Crystal record: PbB2C2 (I4/mcm)

This crystal was modelled from CaB2C2 (I4/mcm) by replacing Ca by Pb.

GPAW relaxed the cell in PBE, with GPAW's PBE PAW data sets, plane waves to 550 eV, Gaussian smearing of 0.02 eV. A copy was also relaxed with the machine-learned potential SevenNet-0 and optB88-vdW (VASP).

Computing times, on virtual CPUs of a shared server
Method | k-points | One run
PBE (GPAW) | 6×6×6 | 86 s on 2 CPUs
optB88-vdW (VASP) | 6×6×6 | not given
r2SCAN (VASP) | 6×6×6 | not given
HSE06 (VASP) | 4×4×4 | not given
SevenNet-0 | n/a | under 1 s on 1 CPU
One run is the wall time to compute the 10-atom cell from scratch, at fixed geometry with those k-points, plus any analysis of its bands, orbitals and charges, which differs between methods.

The formation energy's elemental references include diamond-cubic C.

Tetragonal, I4/mcm (No. 140), with a = 5.387 Å, c = 8.606 Å
B 8h (0.360, 0.140, 0)
C 8h (0.157, 0.343, 0)
Pb 4a (0, 0, 1/4)

Formation energy (eV/atom): PBE gives 0.346, SevenNet-0 gives 0.283, optB88-vdW gives 0.278
Volume per atom (Å³): PBE gives 12.49, SevenNet-0 gives 12.69, optB88-vdW gives 12.41

It has no band gap in PBE.

At 0 K, PBE finds it unstable, with imaginary vibration at the zone centre (down to 27i cm⁻¹), though local-orbital PBEsol in the program CP2K finds no imaginary vibration at the zone centre. In PBE it is unstable against its elements.